Relaxed structures: MoSn2

In MoSn2, every Mo atom was replaced by Nb or W. Each began in the structure of MoSn2, and the atoms and the lattice relaxed within its symmetry.

MoSn2 (I4/mcm), relaxed in LDA (VASP):
{"group": "I4/mcm", "cell": {"a": 6.689, "c": 5.351}, "sites": [["Mo", "4a", 0, 0, 0.25], ["Sn", "8h", 0.1545, 0.3455, 0.5]]}

MoSn2 (I4/mcm), relaxed in rSCAN (VASP):
{"group": "I4/mcm", "cell": {"a": 6.78, "c": 5.409}, "sites": [["Mo", "4a", 0, 0, 0.25], ["Sn", "8h", 0.1544, 0.3456, 0.5]]}

MoSn2 (I4/mcm), relaxed in OFR2 (VASP):
{"group": "I4/mcm", "cell": {"a": 6.743, "c": 5.391}, "sites": [["Mo", "4a", 0, 0, 0.25], ["Sn", "8h", 0.1543, 0.3457, 0.5]]}

MoSn2 (I4/mcm), relaxed in HSEsol+SOC (our DFT code):
{"group": "I4/mcm", "cell": {"a": 6.697, "c": 5.347}, "sites": [["Mo", "4a", 0, 0, 0.25], ["Sn", "8h", 0.1544, 0.3456, 0.5]]}

NbSn2 (I4/mcm), relaxed in rSCAN (VASP):
{"group": "I4/mcm", "cell": {"a": 6.953, "c": 5.584}, "sites": [["Nb", "4a", 0, 0, 0.25], ["Sn", "8h", 0.16, 0.34, 0.5]]}

NbSn2 (I4/mcm), relaxed in OFR2 (VASP):
{"group": "I4/mcm", "cell": {"a": 6.907, "c": 5.539}, "sites": [["Nb", "4a", 0, 0, 0.25], ["Sn", "8h", 0.1597, 0.3403, 0.5]]}

NbSn2 (I4/mcm), relaxed in HSEsol+SOC (our DFT code):
{"group": "I4/mcm", "cell": {"a": 6.862, "c": 5.511}, "sites": [["Nb", "4a", 0, 0, 0.25], ["Sn", "8h", 0.1609, 0.3391, 0.5]]}

WSn2 (I4/mcm), relaxed in PBEsol (our DFT code):
{"group": "I4/mcm", "cell": {"a": 6.749, "c": 5.382}, "sites": [["Sn", "8h", 0.1536, 0.3464, 0.5], ["W", "4a", 0, 0, 0.25]]}

WSn2 (I4/mcm), relaxed in LDA (VASP):
{"group": "I4/mcm", "cell": {"a": 6.702, "c": 5.36}, "sites": [["Sn", "8h", 0.1533, 0.3467, 0.5], ["W", "4a", 0, 0, 0.25]]}

WSn2 (I4/mcm), relaxed in rSCAN (VASP):
{"group": "I4/mcm", "cell": {"a": 6.778, "c": 5.391}, "sites": [["Sn", "8h", 0.1535, 0.3465, 0.5], ["W", "4a", 0, 0, 0.25]]}

WSn2 (I4/mcm), relaxed in OFR2 (VASP):
{"group": "I4/mcm", "cell": {"a": 6.751, "c": 5.396}, "sites": [["Sn", "8h", 0.1531, 0.3469, 0.5], ["W", "4a", 0, 0, 0.25]]}

WSn2 (I4/mcm), relaxed in HSE06 (our DFT code):
{"group": "I4/mcm", "cell": {"a": 6.765, "c": 5.392}, "sites": [["Sn", "8h", 0.153, 0.347, 0.5], ["W", "4a", 0, 0, 0.25]]}

WSn2 (I4/mcm), relaxed in HSEsol+SOC (our DFT code):
{"group": "I4/mcm", "cell": {"a": 6.714, "c": 5.361}, "sites": [["Sn", "8h", 0.1527, 0.3473, 0.5], ["W", "4a", 0, 0, 0.25]]}
